Relaxed structures: Hf5SiN8

In Hf5SiN8 at 10 GPa, every Hf atom was replaced by Ti or Zr. Each began in the structure of Hf5SiN8, and the atoms and the lattice relaxed at 10 GPa within its symmetry.

Ti5SiN8 (R-3m), at 10 GPa, relaxed in PBEsol (VASP):
{"group": "R-3m", "cell": {"a": 5.864, "c": 14.031}, "sites": [["N", "6c", 0, 0, 0.2451], ["N", "18h", 0.031, 0.5155, 0.7476], ["Si", "3a", 0, 0, 0], ["Ti", "6c", 0, 0, 0.3768], ["Ti", "9d", 0, 0.5, 0.5]]}

Zr5SiN8 (R-3m), at 10 GPa, relaxed in PBEsol (VASP):
{"group": "R-3m", "cell": {"a": 6.309, "c": 14.646}, "sites": [["N", "6c", 0, 0, 0.2433], ["N", "18h", 0.0381, 0.5191, 0.7444], ["Si", "3a", 0, 0, 0], ["Zr", "6c", 0, 0, 0.3778], ["Zr", "9d", 0, 0.5, 0.5]]}
